Relaxed structures: YSc2In3N6

Biaxial strain was applied to YSc2In3N6 in the (010) plane. Positive strain is tensile. Indices refer to the conventional cell of the ordered crystal (C2/m). The atoms and the rest of the lattice relaxed, so that the only stress is the imposed one.

YSc2In3N6 (C2/m), relaxed in PBEsol (GPAW):
{"group": "C2/m", "cell": {"a": 14.327, "b": 3.295, "c": 6.459, "beta": 103.79}, "sites": [["In", "2b", 0, 0.5, 0], ["In", "4i", 0.1675, 0, 0.8301], ["N", "4i", 0.0036, 0, 0.2484], ["N", "4i", 0.168, 0.5, 0.0841], ["N", "4i", 0.1712, 0.5, 0.5676], ["Sc", "4i", 0.1701, 0, 0.329], ["Y", "2d", 0, 0.5, 0.5]]}

YSc2In3N6 (C2/m), +0.5% biaxial strain in the (010) plane, relaxed in PBEsol (GPAW):
{"group": "C2/m", "cell": {"a": 14.399, "b": 3.286, "c": 6.491, "beta": 103.79}, "sites": [["In", "2b", 0, 0.5, 0], ["In", "4i", 0.1676, 0, 0.8305], ["N", "4i", 0.0036, 0, 0.2483], ["N", "4i", 0.1681, 0.5, 0.0845], ["N", "4i", 0.1712, 0.5, 0.5677], ["Sc", "4i", 0.1702, 0, 0.3292], ["Y", "2d", 0, 0.5, 0.5]]}

YSc2In3N6 (C2/m), +1% biaxial strain in the (010) plane, relaxed in PBEsol (GPAW):
{"group": "C2/m", "cell": {"a": 14.47, "b": 3.277, "c": 6.524, "beta": 103.79}, "sites": [["In", "2b", 0, 0.5, 0], ["In", "4i", 0.1677, 0, 0.8308], ["N", "4i", 0.0035, 0, 0.2481], ["N", "4i", 0.1683, 0.5, 0.0848], ["N", "4i", 0.1711, 0.5, 0.5678], ["Sc", "4i", 0.1704, 0, 0.3295], ["Y", "2d", 0, 0.5, 0.5]]}

YSc2In3N6 (C2/m), +1.5% biaxial strain in the (010) plane, relaxed in PBEsol (GPAW):
{"group": "C2/m", "cell": {"a": 14.542, "b": 3.269, "c": 6.556, "beta": 103.79}, "sites": [["In", "2b", 0, 0.5, 0], ["In", "4i", 0.1677, 0, 0.8312], ["N", "4i", 0.0034, 0, 0.2479], ["N", "4i", 0.1684, 0.5, 0.0851], ["N", "4i", 0.1711, 0.5, 0.5678], ["Sc", "4i", 0.1705, 0, 0.3297], ["Y", "2d", 0, 0.5, 0.5]]}

YSc2In3N6 (C2/m), +1.5% biaxial strain in the (010) plane, other dimensions held, relaxed in PBEsol (GPAW):
{"group": "C2/m", "cell": {"a": 14.542, "b": 3.295, "c": 6.556, "beta": 103.79}, "sites": [["In", "2b", 0, 0.5, 0], ["In", "4i", 0.1677, 0, 0.8314], ["N", "4i", 0.0033, 0, 0.2481], ["N", "4i", 0.1684, 0.5, 0.085], ["N", "4i", 0.1712, 0.5, 0.5677], ["Sc", "4i", 0.1706, 0, 0.33], ["Y", "2d", 0, 0.5, 0.5]]}
